Relaxed structures: FeNiB2

Films of FeNiB2 with (100) faces were cut to different thicknesses. Each has the bulk's composition, and bare surfaces. Indices refer to the conventional cell of the ordered crystal (Pmn21). The in-plane lattice was held at the bulk's, and all atoms relaxed.

FeNiB2 (Pmn21), relaxed in PBE:
{"group": "Pmn2_1", "cell": {"a": 3.075, "b": 5.195, "c": 3.96}, "sites": [["B", "2a", 0, 0.2039, 0.6188], ["B", "2a", 0, 0.7281, 0.8767], ["Fe", "2a", 0, 0.0703, 0.1276], ["Ni", "2a", 0, 0.574, 0.3769]]}

FeNiB2 (Pmn21), relaxed in r2SCAN:
{"group": "Pmn2_1", "cell": {"a": 3.066, "b": 5.131, "c": 3.926}, "sites": [["B", "2a", 0, 0.2037, 0.6201], ["B", "2a", 0, 0.7271, 0.8751], ["Fe", "2a", 0, 0.0693, 0.1286], ["Ni", "2a", 0, 0.5745, 0.3763]]}

The (100) surface of FeNiB2 (Pmn21), 4.6 Å film, relaxed in PBE (doubtful):
12
Lattice="5.1949 0 0 0 3.9599 0 0 0 16.0749" pbc="T T F"
B 4.136 0.412 6.548
Fe 4.813 2.399 6.462
B 1.455 1.577 6.6
Ni 2.22 3.524 6.635
Fe 0.345 0.562 8.037
Ni 3.011 1.47 8.037
B 0.929 2.558 8.037
B 3.835 3.346 8.037
Ni 2.22 3.524 9.44
B 4.136 0.412 9.527
B 1.455 1.577 9.475
Fe 4.813 2.399 9.613

The (100) surface of FeNiB2 (Pmn21), 4.6 Å film, relaxed in r2SCAN (doubtful):
12
Lattice="5.1302 0 0 0 3.9268 0 0 0 16.0749" pbc="T T F"
B 4.087 0.412 6.547
Fe 4.756 2.382 6.465
B 1.441 1.561 6.596
Ni 2.192 3.491 6.656
Fe 0.333 0.561 8.037
Ni 2.972 1.455 8.037
B 0.91 2.537 8.037
B 3.788 3.314 8.037
Ni 2.192 3.491 9.419
B 4.087 0.412 9.528
B 1.441 1.561 9.479
Fe 4.756 2.382 9.609

The (100) surface of FeNiB2 (Pmn21), 6.1 Å film, relaxed in PBE (doubtful):
16
Lattice="5.1949 0 0 0 3.9599 0 0 0 17.6123" pbc="T T F"
B 4.149 0.448 6.549
Fe 4.833 2.401 6.476
B 1.464 1.545 6.581
Ni 2.24 3.514 6.627
Fe 0.364 0.521 8.01
Ni 2.993 1.493 8.036
B 1.011 2.491 8.027
B 3.808 3.427 8.011
B 4.184 0.511 9.585
B 1.387 1.447 9.601
Fe 4.831 2.5 9.602
Ni 2.202 3.472 9.576
Ni 2.955 1.534 10.985
B 3.731 3.525 11.031
Fe 0.362 0.421 11.136
B 1.046 2.428 11.064

The (100) surface of FeNiB2 (Pmn21), 6.1 Å film, relaxed in r2SCAN (doubtful):
16
Lattice="5.1302 0 0 0 3.9268 0 0 0 17.6123" pbc="T T F"
Fe 4.776 2.384 6.48
B 4.097 0.449 6.551
B 1.449 1.529 6.579
Ni 2.212 3.482 6.65
Fe 0.353 0.519 8.013
Ni 2.956 1.478 8.039
B 0.993 2.472 8.028
B 3.759 3.393 8.015
B 4.138 0.509 9.584
B 1.371 1.43 9.597
Fe 4.777 2.483 9.599
Ni 2.174 3.441 9.573
Ni 2.918 1.518 10.963
B 3.681 3.492 11.033
Fe 0.354 0.421 11.133
B 1.033 2.413 11.061

The (100) surface of FeNiB2 (Pmn21), 7.7 Å film, relaxed in PBE (doubtful):
20
Lattice="5.1949 0 0 0 3.9599 0 0 0 19.1498" pbc="T T F"
Fe 4.823 2.402 6.484
B 4.148 0.441 6.55
B 1.449 1.541 6.582
Ni 2.231 3.513 6.619
Fe 0.353 0.522 8.015
Ni 2.983 1.486 8.038
B 1.013 2.501 8.027
B 3.794 3.419 8.014
B 4.128 0.454 9.575
B 1.409 1.522 9.575
Fe 4.818 2.485 9.575
Ni 2.205 3.488 9.575
Fe 0.353 0.522 11.135
Ni 2.983 1.486 11.112
B 1.013 2.501 11.123
B 3.794 3.419 11.136
Ni 2.231 3.513 12.53
B 4.148 0.441 12.599
B 1.449 1.541 12.568
Fe 4.823 2.402 12.666

The (100) surface of FeNiB2 (Pmn21), 7.7 Å film, relaxed in r2SCAN (doubtful):
20
Lattice="5.1302 0 0 0 3.9268 0 0 0 19.1498" pbc="T T F"
Fe 4.769 2.385 6.487
B 4.096 0.442 6.555
B 1.435 1.525 6.582
Ni 2.204 3.481 6.644
Fe 0.34 0.52 8.02
Ni 2.947 1.472 8.043
B 0.996 2.482 8.031
B 3.744 3.385 8.02
B 4.08 0.456 9.575
B 1.396 1.501 9.575
Fe 4.762 2.467 9.575
Ni 2.175 3.457 9.575
Fe 0.34 0.52 11.13
Ni 2.947 1.472 11.107
B 0.996 2.482 11.119
B 3.744 3.385 11.13
Ni 2.204 3.481 12.506
B 4.096 0.442 12.595
B 1.435 1.525 12.568
Fe 4.769 2.385 12.663

The (100) surface of FeNiB2 (Pmn21), 9.2 Å film, relaxed in PBE (doubtful):
24
Lattice="5.1949 0 0 0 3.9599 0 0 0 20.6872" pbc="T T F"
B 4.156 0.438 6.549
Fe 4.832 2.401 6.481
B 1.459 1.541 6.58
Ni 2.24 3.51 6.62
Fe 0.361 0.52 8.012
Ni 2.991 1.486 8.037
B 1.019 2.498 8.027
B 3.805 3.417 8.016
B 4.134 0.467 9.572
B 1.416 1.508 9.574
Fe 4.828 2.489 9.576
Ni 2.212 3.483 9.58
Fe 0.367 0.509 11.111
Ni 2.983 1.503 11.107
B 1.061 2.447 11.116
B 3.779 3.488 11.114
B 4.176 0.518 12.66
B 1.39 1.437 12.671
Fe 4.834 2.5 12.676
Ni 2.204 3.465 12.65
Ni 2.955 1.53 14.067
B 1.039 2.418 14.138
B 3.736 3.521 14.107
Fe 0.363 0.421 14.206

The (100) surface of FeNiB2 (Pmn21), 9.2 Å film, relaxed in r2SCAN (doubtful):
24
Lattice="5.1302 0 0 0 3.9268 0 0 0 20.6872" pbc="T T F"
Fe 4.776 2.384 6.486
B 4.103 0.439 6.556
B 1.444 1.526 6.583
Ni 2.212 3.479 6.648
Fe 0.348 0.519 8.019
Ni 2.955 1.471 8.045
B 1.001 2.48 8.033
B 3.756 3.383 8.024
B 4.085 0.469 9.575
B 1.404 1.488 9.576
Fe 4.773 2.471 9.579
Ni 2.182 3.451 9.583
Fe 0.357 0.507 11.109
Ni 2.948 1.488 11.105
B 1.045 2.432 11.112
B 3.726 3.452 11.111
Ni 2.175 3.434 12.642
B 4.13 0.516 12.654
B 1.374 1.42 12.663
Fe 4.782 2.483 12.669
Ni 2.918 1.516 14.039
B 1.027 2.403 14.131
B 3.686 3.49 14.104
Fe 0.354 0.42 14.201
